Relaxed structures: NaUO3

In NaUO3, one O atom in 24 (4-fold site) was replaced by N or Cl. All runs used one cell of 40 atoms, in which the atoms and the lattice relaxed.

NaUO3 (Pnma), spin-polarized, relaxed in PBEsol:
{"group": "Pnma", "cell": {"a": 5.892, "b": 8.256, "c": 5.755}, "sites": [["Na", "4c", 0.0326, 0.25, 0.4941], ["O", "4c", 0.0334, 0.75, 0.0957], ["O", "8d", 0.2003, 0.55, 0.6978], ["U", "4a", 0, 0, 0]]}

N substituting for O (4-fold site) in NaUO3 (Pnma), 1 in 24, spin-polarized, relaxed in PBEsol:
40
Lattice="-5.8861 0 -5.7645 5.8859 0 -5.7643 0 -8.2328 0" pbc="T T T"
U 0 -4.114 -11.527
U 0 -0.002 -11.527
O 0.176 -2.058 -10.973
O -1.177 -7.824 -9.779
O -1.177 -4.525 -9.779
Na 0.191 -6.175 -8.661
U 2.942 -8.205 -8.643
U 2.942 -4.145 -8.643
Na -0.191 -2.058 -8.61
N 2.79 -6.175 -8.196
O -3.138 -6.175 -8.086
O 1.164 -3.728 -7.507
O 1.164 -0.388 -7.507
O -1.765 -3.697 -6.909
O 4.121 -3.732 -6.887
O -1.765 -0.419 -6.909
O 4.121 -0.384 -6.887
O -0.226 -6.175 -6.302
Na 3.137 -6.175 -5.751
U 0.004 -4.117 -5.768
Na -3.133 -2.058 -5.769
Na 2.766 -2.058 -5.8
U 0.004 0 -5.768
Na -2.768 -6.175 -5.711
O 0.214 -2.058 -5.225
O -4.112 -7.869 -4.656
O -4.112 -4.481 -4.656
O 1.769 -7.822 -4.621
O 1.769 -4.527 -4.621
O -1.159 -7.866 -4.03
O -1.159 -4.483 -4.03
O -2.77 -2.058 -3.364
O 3.135 -2.058 -3.437
U 2.941 -8.232 -2.88
Na 0.133 -6.175 -2.904
U 2.941 -4.117 -2.88
Na -0.19 -2.058 -2.867
O 1.174 -3.702 -1.748
O 1.174 -0.414 -1.748
O -0.163 -6.175 -0.535

Cl substituting for O (4-fold site) in NaUO3 (Pnma), 1 in 24, spin-polarized, relaxed in PBEsol:
40
Lattice="-5.8947 0 -5.7706 5.8994 0 -5.7755 0 -8.4361 0" pbc="T T T"
O 0.191 -2.109 -11.024
O -1.222 -8.03 -9.852
O -1.222 -4.624 -9.852
Na 0.019 -6.327 -8.739
U -2.949 -4.196 -8.647
Na -0.227 -2.109 -8.631
U -2.949 -0.022 -8.647
O -3.093 -6.327 -8.205
Cl 2.527 -6.327 -7.509
O 1.245 -3.656 -7.54
O 1.245 -0.562 -7.54
O 4.206 -3.659 -7.057
O 4.206 -0.559 -7.057
O -1.727 -3.798 -6.946
O -1.727 -0.42 -6.946
O -0.23 -6.327 -6.289
Na -3.159 -2.109 -5.987
U 0.022 -4.21 -5.8
Na 2.751 -2.109 -5.809
U 0.022 -0.008 -5.8
Na -2.735 -6.327 -5.732
O 0.183 -2.109 -5.268
Na 3.336 -6.327 -5.141
O 1.744 -8.06 -4.598
O -4.163 -7.991 -4.585
O -4.163 -4.663 -4.585
O 1.744 -4.594 -4.598
O -1.222 -7.999 -4.064
O -1.222 -4.655 -4.064
O -2.682 -2.109 -3.741
O 3.128 -2.109 -3.397
Na 0.164 -6.327 -2.953
U -2.936 -4.04 -2.964
U -2.936 -0.178 -2.964
Na -0.107 -2.109 -2.856
O 1.221 -3.776 -1.706
O 1.221 -0.442 -1.706
O -0.188 -6.327 -0.523
U -0.009 -4.203 -0.023
U -0.009 -0.015 -0.023
